Relaxed structures: MoSbF6

In MoSbF6, every Mo atom was replaced by Cr or W. Each began in the structure of MoSbF6, and the atoms and the lattice relaxed within its symmetry.

MoSbF6 (R-3), spin-polarized, relaxed in r2SCAN (VASP):
{"group": "R-3", "cell": {"a": 5.297, "c": 15.264}, "sites": [["F", "18f", 0.0136, 0.6497, 0.2476], ["Mo", "3b", 0, 0, 0.5], ["Sb", "3a", 0, 0, 0]]}

MoSbF6 (R-3), spin-polarized, relaxed in HSE06 (VASP) (doubtful: it relaxed to a cell whose proportions differ from the given one's by over 8%):
{"group": "R-3", "cell": {"a": 5.832, "c": 14.716}, "sites": [["F", "18f", 0.0112, 0.5761, 0.2475], ["Mo", "3b", 0, 0, 0.5], ["Sb", "3a", 0, 0, 0]]}

CrSbF6 (R-3), spin-polarized, relaxed in r2SCAN (VASP):
{"group": "R-3", "cell": {"a": 5.222, "c": 14.407}, "sites": [["Cr", "3b", 0, 0, 0.5], ["F", "18f", 0.0172, 0.3064, 0.5778], ["Sb", "3a", 0, 0, 0]]}

CrSbF6 (R-3), spin-polarized, relaxed in PBEsol (GPAW):
{"group": "R-3", "cell": {"a": 5.35, "c": 14.255}, "sites": [["Cr", "3b", 0, 0, 0.5], ["F", "18f", 0.0266, 0.394, 0.2446], ["Sb", "3a", 0, 0, 0]]}

CrSbF6 (R-3), spin-polarized, relaxed in HSE06 (VASP) (doubtful: it relaxed to a cell whose proportions differ from the given one's by over 8%):
{"group": "R-3", "cell": {"a": 5.625, "c": 14.206}, "sites": [["Cr", "3b", 0, 0, 0.5], ["F", "18f", 0.0234, 0.5854, 0.2447], ["Sb", "3a", 0, 0, 0]]}

CrSbF6 (R-3), held on the lattice of MoSbF6, spin-polarized, relaxed in r2SCAN (VASP):
{"group": "R-3", "cell": {"a": 5.296, "c": 15.265}, "sites": [["Cr", "3b", 0, 0, 0.5], ["F", "18f", 0.0193, 0.4058, 0.2427], ["Sb", "3a", 0, 0, 0]]}

CrSbF6 (R-3), held on the lattice of MoSbF6, spin-polarized, relaxed in PBEsol (GPAW):
{"group": "R-3", "cell": {"a": 5.486, "c": 14.904}, "sites": [["Cr", "3b", 0, 0, 0.5], ["F", "18f", 0.02, 0.587, 0.2433], ["Sb", "3a", 0, 0, 0]]}
